Relaxed structures from a DFT study of B on C's site in Si2CN4 (Aea2)

They can include metastable forms and reference structures, such as a clean host or a free molecule. Learned potentials proposed many of the starting structures, and made any amorphous part.

A periodic cell (BC11N48Si24, charge -1), relaxed in r2SCAN:
84
Lattice="10.9346 0 0 5.4673 -6.963 -7.2743 5.4673 6.963 -7.2743" pbc="T T T"
C 16.401 0.001 -14.328
B 10.934 -0.002 -14.202
N 19.263 -1.218 -11.861
C 13.68 0.023 -11.891
C 19.123 -0.021 -11.889
N 13.54 1.219 -11.869
N 13.844 -1.171 -11.835
N 18.958 1.173 -11.84
Si 7.669 -4.134 -9.698
Si 13.144 -4.146 -9.708
Si 10.412 -2.827 -9.718
Si 15.879 -2.821 -9.696
Si 11.459 2.826 -9.716
Si 16.925 2.828 -9.693
Si 8.727 4.147 -9.707
Si 14.2 4.135 -9.695
N 10.798 -1.198 -9.475
C 10.936 0 -9.504
C 16.4 0.004 -9.472
N 11.073 1.197 -9.468
N 16.215 -1.185 -9.446
N 16.584 1.194 -9.438
N 11.629 -3.79 -8.957
N 17.106 -3.759 -8.955
N 8.901 -3.168 -8.959
N 14.359 -3.181 -8.956
N 7.511 3.184 -8.953
N 12.97 3.167 -8.955
N 10.242 3.79 -8.956
N 15.701 3.77 -8.951
Si 5.985 -4.148 -7.262
Si 11.476 -4.144 -7.281
Si 8.75 -2.807 -7.282
Si 14.202 -2.828 -7.276
Si 7.669 2.825 -7.275
Si 13.118 2.803 -7.279
Si 10.393 4.145 -7.281
Si 15.885 4.149 -7.254
C 8.29 0.027 -7.069
C 13.58 -0.032 -7.067
N 11.082 -5.766 -7.021
N 8.446 -1.165 -7.038
N 13.717 -1.228 -7.031
N 8.155 1.223 -7.041
N 13.42 1.16 -7.043
N 10.785 5.769 -7.026
N 5.6 -5.673 -6.906
N 5.336 5.669 -6.875
N 13 -3.831 -6.531
N 7.52 -3.719 -6.526
N 10.267 -3.17 -6.53
N 15.732 -3.063 -6.54
N 6.138 3.058 -6.54
N 11.601 3.171 -6.529
N 14.348 3.717 -6.526
N 8.87 3.83 -6.53
Si 13.143 -4.165 -4.85
Si 7.674 -4.122 -4.871
Si 4.934 -2.807 -4.854
Si 10.411 -2.824 -4.85
Si 6 2.803 -4.854
Si 14.196 4.125 -4.872
Si 11.458 2.823 -4.849
Si 8.726 4.167 -4.849
N 10.786 -1.197 -4.586
C 10.934 0 -4.611
N 11.079 1.196 -4.579
N 5.291 -1.192 -4.504
C 5.469 -0.002 -4.538
N 5.647 1.189 -4.493
N 6.16 -3.775 -4.111
N 11.626 -3.797 -4.102
N 3.418 -3.183 -4.108
N 8.895 -3.162 -4.103
N 7.516 3.185 -4.108
N 12.974 3.164 -4.105
N 4.774 3.772 -4.112
N 10.245 3.799 -4.105
N 2.899 -1.189 -2.176
N 8.332 -1.203 -2.174
C 2.741 0.007 -2.202
C 8.194 -0.007 -2.2
N 2.6 1.203 -2.181
N 8.039 1.189 -2.181

A periodic cell (BC11N48Si24, charge +1, atomic moments summing to 1.4 μB), relaxed in r2SCAN:
84
Lattice="10.9346 0 0 5.4673 -6.963 -7.2743 5.4673 6.963 -7.2743" pbc="T T T"
C 16.41 -0.002 -14.319
B 10.932 0.002 -14.24
N 13.857 -1.164 -11.865
N 19.302 -1.214 -11.909
C 13.685 0.028 -11.926
C 19.14 -0.02 -11.925
N 13.51 1.221 -11.937
N 18.985 1.175 -11.886
Si 7.681 -4.137 -9.705
Si 13.139 -4.146 -9.719
Si 10.414 -2.82 -9.72
Si 15.862 -2.825 -9.717
Si 11.454 2.821 -9.719
Si 16.941 2.798 -9.709
Si 8.727 4.148 -9.712
Si 14.192 4.139 -9.703
N 10.789 -1.196 -9.471
C 10.934 0.001 -9.494
C 16.429 -0.02 -9.467
N 11.08 1.197 -9.456
N 16.249 -1.211 -9.443
N 16.609 1.169 -9.431
N 11.623 -3.797 -8.965
N 17.097 -3.772 -8.961
N 8.896 -3.158 -8.962
N 14.354 -3.18 -8.962
N 7.512 3.183 -8.961
N 12.966 3.17 -8.963
N 15.702 3.74 -8.966
N 10.24 3.792 -8.964
Si 11.472 -4.153 -7.29
Si 6.03 -4.069 -7.277
Si 8.772 -2.788 -7.289
Si 14.187 -2.83 -7.291
Si 7.676 2.835 -7.29
Si 13.096 2.793 -7.294
Si 15.835 4.068 -7.292
Si 10.394 4.152 -7.289
C 13.622 -0.026 -7.052
N 11.105 -5.772 -7.007
N 13.833 -1.211 -6.999
N 8.499 -1.145 -7.029
C 8.263 0.035 -7.046
N 8.042 1.218 -6.997
N 13.398 1.155 -7.04
N 16.131 5.695 -6.98
N 10.783 5.768 -7.017
N 5.739 -5.689 -6.935
N 12.988 -3.805 -6.538
N 7.522 -3.692 -6.526
N 10.266 -3.182 -6.534
N 15.704 -3.168 -6.535
N 6.158 3.168 -6.536
N 11.596 3.169 -6.539
N 14.338 3.713 -6.531
N 8.873 3.817 -6.539
Si 13.139 -4.16 -4.861
Si 7.674 -4.106 -4.859
Si 4.926 -2.813 -4.851
Si 10.419 -2.825 -4.857
Si 5.999 2.819 -4.852
Si 11.452 2.813 -4.862
Si 14.19 4.113 -4.862
Si 8.729 4.163 -4.858
N 5.273 -1.184 -4.607
N 10.818 -1.208 -4.584
C 5.464 0.005 -4.622
C 10.957 -0.01 -4.61
N 5.654 1.193 -4.582
N 11.1 1.186 -4.574
N 6.153 -3.774 -4.115
N 11.622 -3.815 -4.11
N 3.413 -3.182 -4.112
N 8.898 -3.156 -4.106
N 7.508 3.198 -4.114
N 12.965 3.169 -4.105
N 4.771 3.775 -4.115
N 10.24 3.786 -4.115
N 2.887 -1.187 -2.177
C 2.734 0.008 -2.197
C 8.217 -0.003 -2.197
N 2.581 1.204 -2.151
N 8.046 1.189 -2.2
N 8.393 -1.195 -2.131

A periodic cell (BC11N48Si24, atomic moments summing to 0.7 μB), relaxed in r2SCAN:
84
Lattice="10.9346 0 0 5.4673 -6.963 -7.2743 5.4673 6.963 -7.2743" pbc="T T T"
C 16.403 0.007 -14.318
B 10.934 0.001 -14.205
N 19.269 -1.211 -11.875
C 13.681 0.024 -11.897
C 19.125 -0.015 -11.895
N 13.533 1.22 -11.888
N 18.977 1.181 -11.854
N 13.831 -1.171 -11.846
Si 7.673 -4.13 -9.7
Si 13.146 -4.146 -9.708
Si 10.416 -2.817 -9.715
Si 15.868 -2.805 -9.706
Si 11.457 2.827 -9.712
Si 16.935 2.824 -9.701
Si 14.197 4.14 -9.698
Si 8.725 4.154 -9.708
N 10.802 -1.193 -9.462
C 10.938 0.005 -9.489
C 16.399 0.011 -9.459
N 11.073 1.202 -9.453
N 16.215 -1.178 -9.433
N 16.582 1.201 -9.418
N 11.628 -3.792 -8.962
N 17.097 -3.756 -8.959
N 8.9 -3.16 -8.962
N 14.357 -3.176 -8.956
N 7.512 3.188 -8.95
N 12.973 3.167 -8.958
N 10.241 3.8 -8.96
N 15.712 3.784 -8.953
Si 6.02 -4.082 -7.276
Si 11.47 -4.143 -7.283
Si 8.762 -2.796 -7.287
Si 14.188 -2.826 -7.282
Si 7.687 2.829 -7.278
Si 13.108 2.798 -7.284
Si 15.847 4.091 -7.264
Si 10.404 4.156 -7.283
C 8.261 0.025 -7.052
N 11.071 -5.759 -7.01
N 8.425 -1.168 -7.023
N 13.77 -1.217 -7.008
C 13.612 -0.024 -7.049
N 8.107 1.218 -7.018
N 13.442 1.168 -7.028
N 10.8 5.773 -7.016
N 5.709 -5.687 -6.907
N 5.226 5.686 -6.854
N 12.991 -3.818 -6.533
N 7.531 -3.73 -6.528
N 10.268 -3.161 -6.531
N 15.711 -3.139 -6.539
N 6.162 3.144 -6.539
N 11.602 3.169 -6.529
N 14.332 3.74 -6.523
N 8.883 3.829 -6.535
Si 13.142 -4.156 -4.852
Si 7.677 -4.118 -4.858
Si 4.931 -2.813 -4.855
Si 10.416 -2.816 -4.851
Si 6.007 2.816 -4.854
Si 14.192 4.127 -4.853
Si 8.729 4.167 -4.854
Si 11.453 2.82 -4.85
N 5.286 -1.188 -4.577
N 10.797 -1.195 -4.577
C 5.47 0.002 -4.603
C 10.934 0.003 -4.603
N 5.653 1.192 -4.566
N 11.07 1.2 -4.568
N 6.157 -3.775 -4.11
N 11.625 -3.797 -4.105
N 3.419 -3.175 -4.107
N 8.896 -3.156 -4.102
N 7.517 3.187 -4.107
N 12.973 3.163 -4.104
N 4.78 3.779 -4.112
N 10.247 3.81 -4.109
N 2.88 -1.184 -2.167
C 2.727 0.012 -2.187
C 8.208 -0.003 -2.188
N 8.059 1.193 -2.173
N 8.355 -1.199 -2.141
N 2.572 1.206 -2.145

A periodic cell (BC23N96Si48, charge -1), relaxed in r2SCAN:
168
Lattice="0 -13.9259 0 0 0 -14.5487 10.9346 -6.963 -7.2743" pbc="T T T"
N 10.831 -8.258 -21.431
N 10.265 -16.986 -21.087
Si 7.676 -18.093 -19.4
Si 10.402 -16.729 -19.403
Si 8.741 -9.793 -19.421
C 8.188 -6.983 -19.159
N 8.33 -8.179 -19.135
N 8.019 -5.789 -19.104
N 10.761 -15.118 -19.037
N 8.888 -17.117 -18.652
N 7.515 -10.758 -18.653
N 10.245 -10.156 -18.652
Si 8.732 -16.751 -16.981
Si 7.673 -11.11 -16.981
Si 4.941 -9.783 -16.98
Si 10.403 -9.784 -16.986
Si 5.995 -4.143 -16.977
N 8.356 -15.126 -16.709
C 8.202 -13.931 -16.74
N 8.047 -12.736 -16.706
N 5.33 -8.159 -16.719
N 10.773 -8.157 -16.72
C 5.477 -6.963 -16.742
N 5.625 -5.767 -16.705
N 7.51 -17.712 -16.226
N 10.244 -17.11 -16.226
N 6.16 -10.75 -16.229
N 3.432 -10.132 -16.23
N 8.891 -10.144 -16.228
N 4.778 -3.176 -16.226
Si 7.663 -18.068 -14.551
Si 4.927 -16.74 -14.55
Si 10.4 -16.748 -14.553
Si 6.006 -11.106 -14.552
Si 3.274 -9.769 -14.554
Si 8.738 -9.783 -14.554
Si 0.511 -11.112 -14.529
Si 2.199 -4.143 -14.548
N 5.327 -15.12 -14.287
N 10.775 -15.12 -14.292
C 5.479 -13.925 -14.315
N 5.64 -12.731 -14.284
N 8.36 -8.157 -14.287
N 2.97 -8.131 -14.307
C 8.201 -6.963 -14.316
C 2.817 -6.938 -14.337
N 8.041 -5.768 -14.285
N 2.686 -5.741 -14.309
N 0.104 -12.633 -14.18
B 0 -0.001 -14.204
N 6.146 -17.713 -13.803
N 8.884 -17.104 -13.802
N 2.048 -10.685 -13.8
N 7.521 -10.748 -13.801
N 4.792 -10.141 -13.804
N 10.251 -10.138 -13.8
N 0.67 -3.906 -13.812
N 3.408 -3.147 -13.803
Si 8.732 -16.746 -12.124
Si 2.195 -11.096 -12.147
Si 7.671 -11.104 -12.123
Si 4.934 -9.781 -12.129
Si 10.404 -9.782 -12.121
Si 0.533 -4.162 -12.128
Si 5.995 -4.141 -12.125
Si 3.259 -2.796 -12.126
N 8.355 -15.121 -11.864
C 2.748 -13.907 -11.886
C 8.199 -13.926 -11.891
N 2.605 -12.711 -11.866
N 8.042 -12.731 -11.86
N 5.318 -8.157 -11.858
N 10.775 -8.156 -11.862
C 5.47 -6.962 -11.889
N 5.624 -5.766 -11.859
N 2.918 -15.1 -11.826
C 0.002 -6.964 -11.802
N 0.177 -5.772 -11.759
N 7.512 -17.711 -11.378
N 10.245 -17.103 -11.377
N 0.69 -10.735 -11.378
N 6.153 -10.748 -11.38
N 3.421 -10.131 -11.38
N 8.889 -10.142 -11.375
N 2.047 -3.772 -11.378
N 4.778 -3.174 -11.378
Si 7.676 -18.078 -9.7
Si 4.939 -16.746 -9.702
Si 10.408 -16.748 -9.694
Si 0.533 -11.104 -9.712
Si 5.995 -11.106 -9.705
Si 3.262 -9.779 -9.708
Si 8.739 -9.791 -9.688
Si 2.204 -4.137 -9.706
N 10.752 -15.113 -9.451
C 5.459 -13.926 -9.468
C 10.932 -13.923 -9.476
C 2.733 -6.958 -9.465
C 8.193 -6.973 -9.47
N 8.031 -5.779 -9.451
C 0.001 0 -9.48
N 5.31 -15.121 -9.432
N 0.162 -12.732 -9.444
N 5.606 -12.73 -9.443
N 2.888 -8.153 -9.432
N 8.334 -8.169 -9.448
N 2.58 -5.762 -9.435
N 6.158 -17.712 -8.953
N 8.89 -17.112 -8.952
N 7.505 -10.756 -8.956
N 2.045 -10.744 -8.953
N 4.776 -10.138 -8.955
N 0.692 -3.779 -8.951
N 3.424 -3.176 -8.95
N 10.238 -10.162 -8.946
Si 8.736 -16.746 -7.273
Si 2.198 -11.104 -7.279
Si 7.66 -11.121 -7.279
Si 4.93 -9.783 -7.278
Si 10.425 -9.776 -7.25
Si 0.535 -4.14 -7.277
Si 6.008 -4.148 -7.277
Si 3.273 -2.819 -7.275
C 8.119 -13.952 -7.062
N 2.895 -15.119 -7.009
N 8.252 -15.147 -7.031
C 2.735 -13.925 -7.041
N 7.965 -12.759 -7.034
N 2.575 -12.73 -7.013
N 5.297 -8.157 -7.011
C 0 -6.962 -7.047
C 5.457 -6.963 -7.042
N 0.159 -5.768 -7.016
N 5.608 -5.768 -7.012
N 7.526 -17.742 -6.529
N 0.684 -10.749 -6.527
N 6.143 -10.748 -6.529
N 8.887 -10.204 -6.525
N 3.414 -10.138 -6.528
N 2.05 -3.783 -6.528
N 4.789 -3.176 -6.527
Si 6.002 -11.107 -4.854
Si 4.94 -16.746 -4.85
Si 0.532 -11.104 -4.847
Si 3.264 -9.782 -4.85
Si 2.203 -4.14 -4.849
N 5.313 -15.121 -4.585
C 0 -13.924 -4.613
C 5.466 -13.926 -4.614
N 0.159 -12.73 -4.587
N 5.618 -12.731 -4.582
N 2.895 -8.154 -4.585
C 2.737 -6.96 -4.616
N 2.58 -5.765 -4.589
N 6.157 -17.715 -4.104
N 2.046 -10.744 -4.103
N 4.782 -10.14 -4.107
N 0.69 -3.782 -4.102
N 3.423 -3.176 -4.103
Si 2.197 -11.095 -2.416
Si 0.527 -4.136 -2.418
Si 3.261 -2.808 -2.425
N 2.905 -15.108 -2.173
C 2.741 -13.913 -2.197
N 2.598 -12.718 -2.179
N 0.178 -5.769 -2.174
N 0.699 -10.719 -1.674
N 2.046 -3.774 -1.678

A periodic cell (BC11N48Si24, charge -1), relaxed in HSE06:
84
Lattice="10.9346 0 0 5.4673 -6.963 -7.2743 5.4673 6.963 -7.2743" pbc="T T T"
C 16.402 0 -14.33
B 10.935 -0.002 -14.218
N 19.272 -1.211 -11.872
C 13.679 0.023 -11.895
C 19.126 -0.022 -11.894
N 13.532 1.212 -11.88
N 13.846 -1.164 -11.843
N 18.958 1.165 -11.849
Si 7.67 -4.133 -9.693
Si 13.147 -4.148 -9.703
Si 10.414 -2.824 -9.714
Si 15.875 -2.819 -9.694
Si 11.456 2.823 -9.714
Si 16.927 2.824 -9.693
Si 14.199 4.135 -9.691
Si 8.723 4.15 -9.701
N 10.794 -1.191 -9.479
N 16.209 -1.179 -9.452
C 10.936 0 -9.502
C 16.4 0.003 -9.472
N 11.077 1.19 -9.472
N 16.59 1.185 -9.443
N 8.907 -3.175 -8.951
N 12.962 3.175 -8.951
N 11.635 -3.778 -8.947
N 17.108 -3.746 -8.947
N 14.363 -3.19 -8.947
N 7.506 3.193 -8.947
N 10.235 3.778 -8.948
N 15.697 3.755 -8.945
Si 5.986 -4.146 -7.257
Si 11.478 -4.147 -7.273
Si 8.75 -2.803 -7.277
Si 14.204 -2.824 -7.272
Si 7.667 2.822 -7.273
Si 13.118 2.802 -7.277
Si 10.39 4.147 -7.273
Si 15.884 4.145 -7.251
C 8.287 0.028 -7.071
C 13.584 -0.029 -7.069
N 13.423 1.156 -7.051
N 11.086 -5.775 -7.028
N 8.445 -1.158 -7.045
N 13.724 -1.218 -7.037
N 8.149 1.217 -7.048
N 10.783 5.774 -7.033
N 5.599 -5.676 -6.923
N 5.337 5.671 -6.897
N 12.997 -3.814 -6.524
N 7.517 -3.711 -6.521
N 10.264 -3.179 -6.524
N 15.731 -3.072 -6.536
N 6.139 3.066 -6.536
N 11.604 3.179 -6.524
N 14.351 3.709 -6.52
N 8.872 3.813 -6.522
Si 7.667 -4.125 -4.869
Si 4.931 -2.804 -4.854
Si 6.004 2.8 -4.853
Si 14.204 4.127 -4.868
Si 13.142 -4.168 -4.846
Si 10.409 -2.822 -4.846
Si 11.461 2.821 -4.845
Si 8.727 4.17 -4.845
N 10.784 -1.189 -4.594
C 10.934 0 -4.614
N 11.083 1.19 -4.588
N 5.283 -1.184 -4.516
C 5.469 -0.001 -4.544
N 5.655 1.181 -4.505
N 6.158 -3.762 -4.105
N 11.629 -3.786 -4.098
N 3.423 -3.195 -4.099
N 8.895 -3.176 -4.096
N 7.513 3.196 -4.1
N 12.976 3.178 -4.098
N 4.777 3.758 -4.104
N 10.242 3.788 -4.1
N 2.897 -1.181 -2.183
N 8.342 -1.196 -2.179
C 2.735 0.008 -2.203
C 8.2 -0.007 -2.202
N 2.589 1.197 -2.186
N 8.04 1.182 -2.189

A periodic cell (BC11N48Si24, charge +1, net moment 2 μB), relaxed in HSE06:
84
Lattice="10.9346 0 0 5.4673 -6.963 -7.2743 5.4673 6.963 -7.2743" pbc="T T T"
B 10.935 -0.002 -14.301
C 16.408 -0.002 -14.323
N 13.484 1.206 -11.954
N 13.843 -1.164 -11.875
N 19.322 -1.201 -11.935
C 13.671 0.021 -11.932
C 19.147 -0.015 -11.933
N 18.99 1.173 -11.896
Si 7.683 -4.144 -9.7
Si 13.141 -4.149 -9.707
Si 10.418 -2.816 -9.71
Si 15.86 -2.808 -9.716
Si 11.451 2.818 -9.711
Si 16.947 2.794 -9.714
Si 8.725 4.148 -9.704
Si 14.191 4.143 -9.699
N 10.791 -1.189 -9.477
C 10.938 0.001 -9.495
C 16.414 -0.008 -9.466
N 11.085 1.19 -9.467
N 16.234 -1.193 -9.444
N 16.595 1.174 -9.434
N 11.629 -3.789 -8.956
N 17.1 -3.753 -8.956
N 8.902 -3.172 -8.956
N 14.36 -3.188 -8.953
N 7.509 3.184 -8.952
N 12.965 3.181 -8.957
N 15.703 3.733 -8.956
N 10.237 3.786 -8.956
Si 11.472 -4.158 -7.282
Si 6.037 -4.017 -7.282
Si 8.781 -2.782 -7.287
Si 14.185 -2.824 -7.285
Si 7.684 2.827 -7.283
Si 13.09 2.788 -7.289
Si 15.832 4.015 -7.285
Si 10.397 4.155 -7.282
C 13.639 -0.021 -7.055
N 16.144 5.69 -7.054
N 11.106 -5.779 -7.019
N 5.732 -5.691 -7.032
N 13.851 -1.199 -7.011
N 8.472 -1.147 -7.035
C 8.24 0.027 -7.046
N 8.018 1.203 -7.004
N 13.419 1.155 -7.049
N 10.777 5.774 -7.027
N 12.988 -3.797 -6.533
N 7.523 -3.687 -6.519
N 10.266 -3.184 -6.525
N 15.701 -3.175 -6.52
N 6.166 3.175 -6.518
N 11.601 3.175 -6.527
N 14.344 3.699 -6.52
N 8.88 3.805 -6.532
Si 13.14 -4.16 -4.858
Si 7.675 -4.114 -4.852
Si 10.419 -2.817 -4.85
Si 11.453 2.809 -4.851
Si 14.193 4.119 -4.85
Si 8.732 4.164 -4.855
Si 4.926 -2.808 -4.835
Si 6.007 2.812 -4.833
N 5.282 -1.18 -4.606
N 10.802 -1.196 -4.584
C 5.47 0.002 -4.62
C 10.945 -0.006 -4.608
N 5.66 1.184 -4.588
N 11.091 1.184 -4.577
N 6.157 -3.769 -4.108
N 11.627 -3.802 -4.107
N 3.416 -3.188 -4.102
N 8.898 -3.168 -4.097
N 7.515 3.2 -4.102
N 12.97 3.174 -4.097
N 4.774 3.77 -4.107
N 10.241 3.786 -4.107
N 2.878 -1.186 -2.177
C 2.722 0.002 -2.19
C 8.225 -0.003 -2.191
N 8.051 1.182 -2.199
N 8.41 -1.188 -2.123
N 2.556 1.19 -2.142

A periodic cell (BC11N48Si24, net moment 1 μB), relaxed in HSE06:
84
Lattice="10.9346 0 0 5.4673 -6.963 -7.2743 5.4673 6.963 -7.2743" pbc="T T T"
C 16.403 0.003 -14.324
B 10.937 0.002 -14.208
N 13.831 -1.163 -11.855
N 19.276 -1.206 -11.883
C 13.678 0.025 -11.9
C 19.128 -0.016 -11.898
N 13.526 1.214 -11.896
N 18.977 1.173 -11.863
Si 7.675 -4.131 -9.695
Si 13.146 -4.146 -9.704
Si 10.415 -2.817 -9.711
Si 15.868 -2.804 -9.702
Si 11.455 2.824 -9.711
Si 16.935 2.82 -9.7
Si 14.196 4.143 -9.691
Si 8.726 4.156 -9.703
N 10.797 -1.187 -9.474
C 10.937 0.004 -9.495
C 16.399 0.01 -9.461
N 11.076 1.195 -9.466
N 16.21 -1.173 -9.441
N 16.585 1.192 -9.427
N 11.632 -3.782 -8.953
N 8.905 -3.169 -8.953
N 12.966 3.176 -8.953
N 10.239 3.79 -8.953
N 17.104 -3.739 -8.949
N 14.361 -3.184 -8.95
N 7.509 3.195 -8.949
N 15.704 3.761 -8.945
Si 6.023 -4.077 -7.269
Si 11.471 -4.148 -7.278
Si 8.764 -2.788 -7.281
Si 14.189 -2.824 -7.278
Si 7.682 2.831 -7.279
Si 13.105 2.795 -7.282
Si 15.848 4.087 -7.262
Si 10.399 4.155 -7.277
C 8.254 0.029 -7.056
C 13.62 -0.022 -7.053
N 11.076 -5.77 -7.021
N 8.422 -1.156 -7.032
N 13.783 -1.208 -7.017
N 8.095 1.216 -7.028
N 13.447 1.163 -7.038
N 10.796 5.777 -7.027
N 5.71 -5.689 -6.91
N 5.228 5.69 -6.866
N 12.989 -3.81 -6.527
N 7.529 -3.713 -6.52
N 10.266 -3.17 -6.524
N 15.71 -3.145 -6.531
N 6.159 3.145 -6.532
N 11.603 3.175 -6.524
N 14.34 3.719 -6.518
N 8.88 3.819 -6.526
Si 7.675 -4.119 -4.854
Si 14.198 4.129 -4.852
Si 13.141 -4.161 -4.849
Si 4.928 -2.808 -4.849
Si 10.413 -2.812 -4.846
Si 6.01 2.813 -4.848
Si 11.457 2.819 -4.845
Si 8.73 4.171 -4.848
N 5.284 -1.18 -4.582
N 10.794 -1.186 -4.585
C 5.471 0.003 -4.603
C 10.934 0.004 -4.607
N 5.658 1.186 -4.572
N 11.074 1.195 -4.577
N 6.159 -3.762 -4.106
N 11.627 -3.788 -4.102
N 3.421 -3.187 -4.1
N 8.896 -3.164 -4.094
N 7.516 3.197 -4.1
N 12.975 3.173 -4.098
N 4.778 3.766 -4.106
N 10.244 3.797 -4.102
N 2.886 -1.176 -2.177
C 2.729 0.013 -2.191
C 8.206 -0.003 -2.191
N 2.569 1.2 -2.153
N 8.053 1.186 -2.182
N 8.359 -1.191 -2.148

A periodic cell (BC11N48Si24, charge -1), relaxed in DD-RSH-CAM:
84
Lattice="10.9346 0 0 5.4673 -6.963 -7.2743 5.4673 6.963 -7.2743" pbc="T T T"
C 16.402 0 -14.35
B 10.935 -0.002 -14.243
N 13.874 -1.154 -11.871
N 19.297 -1.198 -11.896
C 13.679 0.023 -11.915
C 19.125 -0.02 -11.914
N 13.507 1.201 -11.904
N 18.93 1.157 -11.876
Si 7.669 -4.134 -9.68
Si 13.147 -4.148 -9.689
Si 10.414 -2.824 -9.7
Si 15.877 -2.818 -9.679
Si 11.456 2.824 -9.698
Si 16.925 2.824 -9.676
Si 8.723 4.149 -9.688
Si 14.198 4.136 -9.678
N 10.766 -1.18 -9.503
N 16.183 -1.168 -9.476
C 10.936 0 -9.521
C 16.4 0.003 -9.492
N 11.105 1.179 -9.496
N 16.616 1.174 -9.468
N 11.644 -3.76 -8.927
N 17.12 -3.724 -8.927
N 8.917 -3.198 -8.93
N 14.373 -3.209 -8.928
N 7.496 3.211 -8.926
N 12.953 3.197 -8.928
N 15.684 3.732 -8.924
N 10.225 3.76 -8.926
Si 11.475 -4.146 -7.26
Si 8.748 -2.805 -7.264
Si 14.202 -2.824 -7.259
Si 7.668 2.822 -7.259
Si 13.119 2.803 -7.262
Si 10.394 4.146 -7.26
Si 5.986 -4.143 -7.244
Si 15.883 4.143 -7.238
N 11.114 -5.785 -7.053
N 8.469 -1.151 -7.07
N 13.759 -1.204 -7.062
C 8.282 0.024 -7.09
C 13.59 -0.026 -7.088
N 13.399 1.148 -7.076
N 8.115 1.202 -7.072
N 10.755 5.786 -7.058
N 5.634 -5.685 -6.954
N 5.303 5.682 -6.928
N 12.983 -3.791 -6.503
N 7.507 -3.691 -6.499
N 10.251 -3.2 -6.503
N 15.715 -3.098 -6.511
N 6.154 3.092 -6.51
N 11.616 3.199 -6.5
N 14.361 3.689 -6.497
N 8.886 3.791 -6.501
Si 7.67 -4.124 -4.855
Si 14.2 4.128 -4.854
Si 13.142 -4.165 -4.833
Si 4.933 -2.807 -4.837
Si 10.411 -2.824 -4.832
Si 6.003 2.802 -4.835
Si 11.459 2.821 -4.83
Si 8.727 4.168 -4.832
N 10.757 -1.179 -4.62
C 5.469 -0.002 -4.568
C 10.934 -0.001 -4.635
N 11.111 1.178 -4.613
N 5.258 -1.174 -4.544
N 5.681 1.169 -4.535
N 11.639 -3.768 -4.074
N 6.171 -3.746 -4.082
N 3.432 -3.213 -4.077
N 8.906 -3.195 -4.076
N 7.503 3.216 -4.078
N 12.964 3.198 -4.078
N 4.764 3.742 -4.083
N 10.231 3.768 -4.077
N 2.925 -1.171 -2.208
N 8.369 -1.184 -2.205
C 2.736 0.007 -2.222
C 8.2 -0.006 -2.222
N 2.563 1.185 -2.212
N 8.013 1.172 -2.213

A periodic cell (BC11N48Si24, net moment 1 μB), relaxed in DD-RSH-CAM:
84
Lattice="10.9346 0 0 5.4673 -6.963 -7.2743 5.4673 6.963 -7.2743" pbc="T T T"
C 16.402 -0.001 -14.344
B 10.936 -0.002 -14.24
N 13.854 -1.156 -11.886
N 19.309 -1.194 -11.908
C 13.674 0.022 -11.92
C 19.13 -0.016 -11.919
N 13.495 1.2 -11.915
N 18.948 1.162 -11.891
Si 13.145 -4.151 -9.69
Si 7.672 -4.132 -9.683
Si 10.417 -2.821 -9.698
Si 15.869 -2.809 -9.69
Si 11.452 2.821 -9.694
Si 16.935 2.812 -9.687
Si 14.195 4.136 -9.681
Si 8.723 4.154 -9.69
N 10.766 -1.18 -9.494
N 16.183 -1.168 -9.466
C 10.935 0 -9.51
C 16.401 0.002 -9.483
N 11.105 1.18 -9.487
N 16.618 1.173 -9.457
N 11.643 -3.765 -8.93
N 17.115 -3.717 -8.923
N 8.915 -3.196 -8.932
N 14.372 -3.209 -8.931
N 7.497 3.213 -8.93
N 12.955 3.196 -8.932
N 15.689 3.724 -8.923
N 10.225 3.766 -8.93
Si 11.471 -4.15 -7.263
Si 6.018 -4.064 -7.25
Si 8.762 -2.795 -7.267
Si 14.189 -2.82 -7.268
Si 7.68 2.822 -7.268
Si 13.107 2.798 -7.267
Si 10.4 4.148 -7.262
Si 15.852 4.062 -7.249
N 8.433 -1.157 -7.056
C 8.247 0.019 -7.079
C 13.624 -0.017 -7.077
N 8.069 1.196 -7.06
N 13.435 1.159 -7.062
N 10.762 5.783 -7.052
N 11.107 -5.785 -7.047
N 13.804 -1.193 -7.05
N 5.712 -5.692 -6.937
N 5.224 5.688 -6.917
N 12.979 -3.783 -6.508
N 7.519 -3.701 -6.502
N 10.254 -3.194 -6.504
N 15.698 -3.154 -6.508
N 6.17 3.151 -6.504
N 11.616 3.192 -6.498
N 14.351 3.701 -6.498
N 8.891 3.785 -6.506
Si 13.141 -4.16 -4.839
Si 7.672 -4.122 -4.843
Si 4.929 -2.812 -4.832
Si 10.414 -2.819 -4.833
Si 6.009 2.805 -4.828
Si 11.455 2.817 -4.827
Si 14.198 4.129 -4.84
Si 8.729 4.167 -4.837
N 5.254 -1.174 -4.598
N 10.764 -1.181 -4.612
C 5.468 -0.003 -4.616
C 10.934 -0.001 -4.629
N 5.683 1.168 -4.589
N 11.103 1.178 -4.604
N 11.638 -3.772 -4.079
N 6.168 -3.746 -4.081
N 3.429 -3.208 -4.079
N 8.904 -3.191 -4.076
N 7.508 3.211 -4.079
N 12.967 3.194 -4.079
N 4.768 3.743 -4.085
N 10.231 3.774 -4.081
N 2.914 -1.167 -2.199
N 8.394 -1.185 -2.17
C 2.727 0.011 -2.209
C 8.208 -0.008 -2.209
N 2.537 1.188 -2.177
N 8.024 1.17 -2.205
